Relaxed structures: MnS2

Biaxial strain was applied to MnS2 in the (0001) plane. Positive strain is tensile. The atoms and the rest of the lattice relaxed, so that the only stress is the imposed one.

MnS2 (R-3m), spin-polarized, relaxed in LDA (CP2K):
{"group": "R-3m", "cell": {"a": 3.215, "c": 17.999}, "sites": [["Mn", "3a", 0, 0, 0], ["S", "6c", 0, 0, 0.4071]]}

MnS2 (R-3m), +1.2% biaxial strain in the (0001) plane, spin-polarized, relaxed in r2SCAN+rVV10 (our DFT code):
{"group": "R-3m", "cell": {"a": 3.391, "c": 18.491}, "sites": [["Mn", "3a", 0, 0, 0], ["S", "6c", 0, 0, 0.4033]]}

MnS2 (R-3m), +1.2% biaxial strain in the (0001) plane, spin-polarized, relaxed in rVV10 (our DFT code):
{"group": "R-3m", "cell": {"a": 3.404, "c": 18.078}, "sites": [["Mn", "3a", 0, 0, 0], ["S", "6c", 0, 0, 0.4058]]}

MnS2 (R-3m), +2.4% biaxial strain in the (0001) plane, spin-polarized, relaxed in r2SCAN+rVV10 (our DFT code):
{"group": "R-3m", "cell": {"a": 3.431, "c": 18.361}, "sites": [["Mn", "3a", 0, 0, 0], ["S", "6c", 0, 0, 0.403]]}

MnS2 (R-3m), +2.4% biaxial strain in the (0001) plane, spin-polarized, relaxed in rVV10 (our DFT code):
{"group": "R-3m", "cell": {"a": 3.444, "c": 17.891}, "sites": [["Mn", "3a", 0, 0, 0], ["S", "6c", 0, 0, 0.4056]]}

MnS2 (R-3m), +3.6% biaxial strain in the (0001) plane, spin-polarized, relaxed in r2SCAN+rVV10 (our DFT code):
{"group": "R-3m", "cell": {"a": 3.471, "c": 18.223}, "sites": [["Mn", "3a", 0, 0, 0], ["S", "6c", 0, 0, 0.4026]]}

MnS2 (R-3m), +3.6% biaxial strain in the (0001) plane, spin-polarized, relaxed in rVV10 (our DFT code):
{"group": "R-3m", "cell": {"a": 3.485, "c": 17.699}, "sites": [["Mn", "3a", 0, 0, 0], ["S", "6c", 0, 0, 0.4054]]}

MnS2 (R-3m), +3.6% biaxial strain in the (0001) plane, spin-polarized, relaxed in LDA (CP2K):
{"group": "R-3m", "cell": {"a": 3.331, "c": 16.874}, "sites": [["Mn", "3a", 0, 0, 0], ["S", "6c", 0, 0, 0.4081]]}

MnS2 (R-3m), +3.6% biaxial strain in the (0001) plane, other dimensions held, spin-polarized, relaxed in r2SCAN+rVV10 (our DFT code):
{"group": "R-3m", "cell": {"a": 3.471, "c": 18.607}, "sites": [["Mn", "3a", 0, 0, 0], ["S", "6c", 0, 0, 0.4013]]}

MnS2 (R-3m), +3.6% biaxial strain in the (0001) plane, other dimensions held, spin-polarized, relaxed in rVV10 (our DFT code):
{"group": "R-3m", "cell": {"a": 3.485, "c": 18.277}, "sites": [["Mn", "3a", 0, 0, 0], ["S", "6c", 0, 0, 0.4034]]}
